Relaxed structures: TiOCl

Sheets with different numbers of (001) layers were taken from layered TiOCl, stacked as in the bulk. Each sheet stands free in vacuum, and its atoms and in-plane lattice relaxed.

TiOCl (Pmmn), relaxed in PBE+D3(BJ) (VASP):
{"group": "Pmmn", "origin": 2, "cell": {"a": 3.232, "b": 3.994, "c": 7.424}, "sites": [["Cl", "2a", 0.25, 0.25, 0.6663], ["O", "2a", 0.25, 0.25, 0.0823], ["Ti", "2b", 0.25, 0.75, 0.0937]]}

A sheet of TiOCl (Pmmn), 1 layer, unstable to distortion according to a learned potential, relaxed in PBE+D3(BJ) (VASP):
6
Lattice="3.214 0 0 0 3.9873 0 0 0 17.9564" pbc="T T F"
Cl 1.607 1.994 6.468
Ti 0 1.994 8.259
O 0 0 8.369
O 1.607 1.994 9.588
Ti 1.607 0 9.697
Cl 0 0 11.488

A sheet of TiOCl (Pmmn), 2 layers, relaxed in PBE+D3(BJ) (VASP):
12
Lattice="3.2141 0 0 0 3.9884 0 0 0 25.3814" pbc="T T F"
Cl 1.607 1.994 6.415
Ti 0 1.994 8.206
O 0 0 8.312
O 1.607 1.994 9.533
Ti 1.607 0 9.639
Cl 0 0 11.424
Cl 1.607 1.994 13.958
Ti 0 1.994 15.743
O 0 0 15.848
O 1.607 1.994 17.07
Ti 1.607 0 17.175
Cl 0 0 18.967
